Relaxed structures: Zr4GaSnN2

In Zr4GaSnN2, every Zr atom was replaced by Ti or Hf. Each began in the structure of Zr4GaSnN2, and the atoms and the lattice relaxed within its symmetry.

Zr4GaSnN2 (P-6m2), relaxed in r2SCAN+SOC:
{"group": "P-6m2", "cell": {"a": 3.281, "c": 14.311}, "sites": [["Ga", "1a", 0, 0, 0], ["N", "2i", "2/3", "1/3", 0.2418], ["Sn", "1d", "1/3", "2/3", 0.5], ["Zr", "2g", 0, 0, 0.3321], ["Zr", "2h", "1/3", "2/3", 0.1552]]}

Ti4GaSnN2 (P-6m2), relaxed in PBEsol:
{"group": "P-6m2", "cell": {"a": 3.028, "c": 13.42}, "sites": [["Ga", "1a", 0, 0, 0], ["N", "2i", "2/3", "1/3", 0.2426], ["Sn", "1d", "1/3", "2/3", 0.5], ["Ti", "2g", 0, 0, 0.3279], ["Ti", "2h", "1/3", "2/3", 0.1597]]}

Ti4GaSnN2 (P-6m2), relaxed in r2SCAN+SOC:
{"group": "P-6m2", "cell": {"a": 3.049, "c": 13.495}, "sites": [["Ga", "1a", 0, 0, 0], ["N", "2i", "2/3", "1/3", 0.2424], ["Sn", "1d", "1/3", "2/3", 0.5], ["Ti", "2g", 0, 0, 0.3283], ["Ti", "2h", "1/3", "2/3", 0.1591]]}

Hf4GaSnN2 (P-6m2), relaxed in r2SCAN+SOC:
{"group": "P-6m2", "cell": {"a": 3.224, "c": 14.169}, "sites": [["Ga", "1a", 0, 0, 0], ["Hf", "2g", 0, 0, 0.3322], ["Hf", "2h", "1/3", "2/3", 0.1543], ["N", "2i", "2/3", "1/3", 0.2415], ["Sn", "1d", "1/3", "2/3", 0.5]]}

Ti4GaSnN2 (P-6m2), held on the lattice of Zr4GaSnN2, relaxed in r2SCAN:
{"group": "P-6m2", "cell": {"a": 3.281, "c": 14.314}, "sites": [["Ga", "1a", 0, 0, 0], ["N", "2i", "2/3", "1/3", 0.2447], ["Sn", "1d", "1/3", "2/3", 0.5], ["Ti", "2g", 0, 0, 0.3169], ["Ti", "2h", "1/3", "2/3", 0.1713]]}

Ti4GaSnN2 (P-6m2), held on the lattice of Zr4GaSnN2, relaxed in PBEsol:
{"group": "P-6m2", "cell": {"a": 3.25, "c": 14.249}, "sites": [["Ga", "1a", 0, 0, 0], ["N", "2i", "2/3", "1/3", 0.2451], ["Sn", "1d", "1/3", "2/3", 0.5], ["Ti", "2g", 0, 0, 0.3175], ["Ti", "2h", "1/3", "2/3", 0.1719]]}

Ti4GaSnN2 (P-6m2), held on the lattice of Zr4GaSnN2, relaxed in r2SCAN+SOC:
{"group": "P-6m2", "cell": {"a": 3.281, "c": 14.311}, "sites": [["Ga", "1a", 0, 0, 0], ["N", "2i", "2/3", "1/3", 0.2448], ["Sn", "1d", "1/3", "2/3", 0.5], ["Ti", "2g", 0, 0, 0.3169], ["Ti", "2h", "1/3", "2/3", 0.1713]]}
